Relaxed structures: Al8P2As3Sb3

A uniaxial stress strained Al8P2As3Sb3 along [0001]. Positive strain is tensile. Indices refer to the conventional cell of the ordered crystal (P3m1). The atoms and the rest of the lattice relaxed, so that the only stress is the imposed one.

Al8P2As3Sb3 (P3m1), relaxed in r2SCAN (VASP):
{"group": "P3m1", "cell": {"a": 4.098, "c": 27.074}, "sites": [["Al", "1b", "1/3", "2/3", 0.0013], ["Al", "1b", "1/3", "2/3", 0.2356], ["Al", "1b", "1/3", "2/3", 0.5096], ["Al", "1b", "1/3", "2/3", 0.7499], ["Al", "1c", "2/3", "1/3", 0.1153], ["Al", "1c", "2/3", "1/3", 0.3728], ["Al", "1c", "2/3", "1/3", 0.6297], ["Al", "1c", "2/3", "1/3", 0.8874], ["As", "1b", "1/3", "2/3", 0.6007], ["As", "1c", "2/3", "1/3", 0.2067], ["As", "1c", "2/3", "1/3", 0.721], ["P", "1b", "1/3", "2/3", 0.0894], ["P", "1c", "2/3", "1/3", 0.9752], ["Sb", "1b", "1/3", "2/3", 0.3342], ["Sb", "1b", "1/3", "2/3", 0.8483], ["Sb", "1c", "2/3", "1/3", 0.4709]]}

Al8P2As3Sb3 (P3m1), -2.4% uniaxial strain along [0001], relaxed in r2SCAN (VASP):
{"group": "P3m1", "cell": {"a": 4.118, "c": 26.423}, "sites": [["Al", "1b", "1/3", "2/3", 0.0008], ["Al", "1b", "1/3", "2/3", 0.2349], ["Al", "1b", "1/3", "2/3", 0.5091], ["Al", "1b", "1/3", "2/3", 0.7492], ["Al", "1c", "2/3", "1/3", 0.1148], ["Al", "1c", "2/3", "1/3", 0.3721], ["Al", "1c", "2/3", "1/3", 0.6292], ["Al", "1c", "2/3", "1/3", 0.887], ["As", "1b", "1/3", "2/3", 0.6013], ["As", "1c", "2/3", "1/3", 0.2073], ["As", "1c", "2/3", "1/3", 0.7216], ["P", "1b", "1/3", "2/3", 0.0901], ["P", "1c", "2/3", "1/3", 0.976], ["Sb", "1b", "1/3", "2/3", 0.3346], ["Sb", "1b", "1/3", "2/3", 0.8488], ["Sb", "1c", "2/3", "1/3", 0.4713]]}

Al8P2As3Sb3 (P3m1), -2.4% uniaxial strain along [0001], relaxed in PBE (VASP):
{"group": "P3m1", "cell": {"a": 4.153, "c": 26.61}, "sites": [["Al", "1b", "1/3", "2/3", 0.0008], ["Al", "1b", "1/3", "2/3", 0.2346], ["Al", "1b", "1/3", "2/3", 0.5089], ["Al", "1b", "1/3", "2/3", 0.7497], ["Al", "1c", "2/3", "1/3", 0.1142], ["Al", "1c", "2/3", "1/3", 0.3718], ["Al", "1c", "2/3", "1/3", 0.6293], ["Al", "1c", "2/3", "1/3", 0.8874], ["As", "1b", "1/3", "2/3", 0.6013], ["As", "1c", "2/3", "1/3", 0.2069], ["As", "1c", "2/3", "1/3", 0.7219], ["P", "1b", "1/3", "2/3", 0.09], ["P", "1c", "2/3", "1/3", 0.9764], ["Sb", "1b", "1/3", "2/3", 0.3344], ["Sb", "1b", "1/3", "2/3", 0.8493], ["Sb", "1c", "2/3", "1/3", 0.4712]]}

Al8P2As3Sb3 (P3m1), -1.2% uniaxial strain along [0001], relaxed in r2SCAN (VASP):
{"group": "P3m1", "cell": {"a": 4.107, "c": 26.748}, "sites": [["Al", "1b", "1/3", "2/3", 0.0011], ["Al", "1b", "1/3", "2/3", 0.2353], ["Al", "1b", "1/3", "2/3", 0.5094], ["Al", "1b", "1/3", "2/3", 0.7496], ["Al", "1c", "2/3", "1/3", 0.1151], ["Al", "1c", "2/3", "1/3", 0.3724], ["Al", "1c", "2/3", "1/3", 0.6294], ["Al", "1c", "2/3", "1/3", 0.8872], ["As", "1b", "1/3", "2/3", 0.601], ["As", "1c", "2/3", "1/3", 0.207], ["As", "1c", "2/3", "1/3", 0.7213], ["P", "1b", "1/3", "2/3", 0.0897], ["P", "1c", "2/3", "1/3", 0.9756], ["Sb", "1b", "1/3", "2/3", 0.3344], ["Sb", "1b", "1/3", "2/3", 0.8485], ["Sb", "1c", "2/3", "1/3", 0.4711]]}

Al8P2As3Sb3 (P3m1), -1.2% uniaxial strain along [0001], relaxed in PBE (VASP):
{"group": "P3m1", "cell": {"a": 4.142, "c": 26.937}, "sites": [["Al", "1b", "1/3", "2/3", 0.001], ["Al", "1b", "1/3", "2/3", 0.2351], ["Al", "1b", "1/3", "2/3", 0.5091], ["Al", "1b", "1/3", "2/3", 0.75], ["Al", "1c", "2/3", "1/3", 0.1146], ["Al", "1c", "2/3", "1/3", 0.3722], ["Al", "1c", "2/3", "1/3", 0.6295], ["Al", "1c", "2/3", "1/3", 0.8876], ["As", "1b", "1/3", "2/3", 0.601], ["As", "1c", "2/3", "1/3", 0.2067], ["As", "1c", "2/3", "1/3", 0.7216], ["P", "1b", "1/3", "2/3", 0.0896], ["P", "1c", "2/3", "1/3", 0.9759], ["Sb", "1b", "1/3", "2/3", 0.3342], ["Sb", "1b", "1/3", "2/3", 0.849], ["Sb", "1c", "2/3", "1/3", 0.4709]]}

Al8P2As3Sb3 (P3m1), +1.2% uniaxial strain along [0001], relaxed in r2SCAN (VASP):
{"group": "P3m1", "cell": {"a": 4.089, "c": 27.398}, "sites": [["Al", "1b", "1/3", "2/3", 0.0015], ["Al", "1b", "1/3", "2/3", 0.2359], ["Al", "1b", "1/3", "2/3", 0.5098], ["Al", "1b", "1/3", "2/3", 0.7502], ["Al", "1c", "2/3", "1/3", 0.1156], ["Al", "1c", "2/3", "1/3", 0.373], ["Al", "1c", "2/3", "1/3", 0.6299], ["Al", "1c", "2/3", "1/3", 0.8877], ["As", "1b", "1/3", "2/3", 0.6004], ["As", "1c", "2/3", "1/3", 0.2064], ["As", "1c", "2/3", "1/3", 0.7208], ["P", "1b", "1/3", "2/3", 0.0892], ["P", "1c", "2/3", "1/3", 0.975], ["Sb", "1b", "1/3", "2/3", 0.334], ["Sb", "1b", "1/3", "2/3", 0.8482], ["Sb", "1c", "2/3", "1/3", 0.4707]]}

Al8P2As3Sb3 (P3m1), +1.2% uniaxial strain along [0001], relaxed in PBE (VASP):
{"group": "P3m1", "cell": {"a": 4.123, "c": 27.592}, "sites": [["Al", "1b", "1/3", "2/3", 0.0014], ["Al", "1b", "1/3", "2/3", 0.2357], ["Al", "1b", "1/3", "2/3", 0.5096], ["Al", "1b", "1/3", "2/3", 0.7506], ["Al", "1c", "2/3", "1/3", 0.115], ["Al", "1c", "2/3", "1/3", 0.3728], ["Al", "1c", "2/3", "1/3", 0.63], ["Al", "1c", "2/3", "1/3", 0.888], ["As", "1b", "1/3", "2/3", 0.6004], ["As", "1c", "2/3", "1/3", 0.2061], ["As", "1c", "2/3", "1/3", 0.7211], ["P", "1b", "1/3", "2/3", 0.089], ["P", "1c", "2/3", "1/3", 0.9753], ["Sb", "1b", "1/3", "2/3", 0.3339], ["Sb", "1b", "1/3", "2/3", 0.8487], ["Sb", "1c", "2/3", "1/3", 0.4706]]}

Al8P2As3Sb3 (P3m1), +2.4% uniaxial strain along [0001], relaxed in r2SCAN (VASP):
{"group": "P3m1", "cell": {"a": 4.08, "c": 27.723}, "sites": [["Al", "1b", "1/3", "2/3", 0.0017], ["Al", "1b", "1/3", "2/3", 0.2361], ["Al", "1b", "1/3", "2/3", 0.51], ["Al", "1b", "1/3", "2/3", 0.7505], ["Al", "1c", "2/3", "1/3", 0.1157], ["Al", "1c", "2/3", "1/3", 0.3732], ["Al", "1c", "2/3", "1/3", 0.6301], ["Al", "1c", "2/3", "1/3", 0.8878], ["As", "1b", "1/3", "2/3", 0.6001], ["As", "1c", "2/3", "1/3", 0.2062], ["As", "1c", "2/3", "1/3", 0.7206], ["P", "1b", "1/3", "2/3", 0.0889], ["P", "1c", "2/3", "1/3", 0.9747], ["Sb", "1b", "1/3", "2/3", 0.3338], ["Sb", "1b", "1/3", "2/3", 0.8481], ["Sb", "1c", "2/3", "1/3", 0.4705]]}

Al8P2As3Sb3 (P3m1), +2.4% uniaxial strain along [0001], relaxed in PBE (VASP):
{"group": "P3m1", "cell": {"a": 4.114, "c": 27.919}, "sites": [["Al", "1b", "1/3", "2/3", 0.0016], ["Al", "1b", "1/3", "2/3", 0.2359], ["Al", "1b", "1/3", "2/3", 0.5098], ["Al", "1b", "1/3", "2/3", 0.7509], ["Al", "1c", "2/3", "1/3", 0.1152], ["Al", "1c", "2/3", "1/3", 0.373], ["Al", "1c", "2/3", "1/3", 0.6302], ["Al", "1c", "2/3", "1/3", 0.8882], ["As", "1b", "1/3", "2/3", 0.6001], ["As", "1c", "2/3", "1/3", 0.2059], ["As", "1c", "2/3", "1/3", 0.7209], ["P", "1b", "1/3", "2/3", 0.0887], ["P", "1c", "2/3", "1/3", 0.975], ["Sb", "1b", "1/3", "2/3", 0.3337], ["Sb", "1b", "1/3", "2/3", 0.8486], ["Sb", "1c", "2/3", "1/3", 0.4704]]}

Al8P2As3Sb3 (P3m1), +2.4% uniaxial strain along [0001], other dimensions held, relaxed in r2SCAN (VASP):
{"group": "P3m1", "cell": {"a": 4.098, "c": 27.723}, "sites": [["Al", "1b", "1/3", "2/3", 0.0016], ["Al", "1b", "1/3", "2/3", 0.236], ["Al", "1b", "1/3", "2/3", 0.5098], ["Al", "1b", "1/3", "2/3", 0.7504], ["Al", "1c", "2/3", "1/3", 0.1157], ["Al", "1c", "2/3", "1/3", 0.3731], ["Al", "1c", "2/3", "1/3", 0.63], ["Al", "1c", "2/3", "1/3", 0.8877], ["As", "1b", "1/3", "2/3", 0.6002], ["As", "1c", "2/3", "1/3", 0.2063], ["As", "1c", "2/3", "1/3", 0.7206], ["P", "1b", "1/3", "2/3", 0.0889], ["P", "1c", "2/3", "1/3", 0.9747], ["Sb", "1b", "1/3", "2/3", 0.334], ["Sb", "1b", "1/3", "2/3", 0.8482], ["Sb", "1c", "2/3", "1/3", 0.4706]]}

Al8P2As3Sb3 (P3m1), +2.4% uniaxial strain along [0001], other dimensions held, relaxed in PBE (VASP):
{"group": "P3m1", "cell": {"a": 4.132, "c": 27.919}, "sites": [["Al", "1b", "1/3", "2/3", 0.0015], ["Al", "1b", "1/3", "2/3", 0.2359], ["Al", "1b", "1/3", "2/3", 0.5096], ["Al", "1b", "1/3", "2/3", 0.7508], ["Al", "1c", "2/3", "1/3", 0.1152], ["Al", "1c", "2/3", "1/3", 0.3729], ["Al", "1c", "2/3", "1/3", 0.6301], ["Al", "1c", "2/3", "1/3", 0.8881], ["As", "1b", "1/3", "2/3", 0.6002], ["As", "1c", "2/3", "1/3", 0.206], ["As", "1c", "2/3", "1/3", 0.7209], ["P", "1b", "1/3", "2/3", 0.0887], ["P", "1c", "2/3", "1/3", 0.975], ["Sb", "1b", "1/3", "2/3", 0.3339], ["Sb", "1b", "1/3", "2/3", 0.8487], ["Sb", "1c", "2/3", "1/3", 0.4705]]}
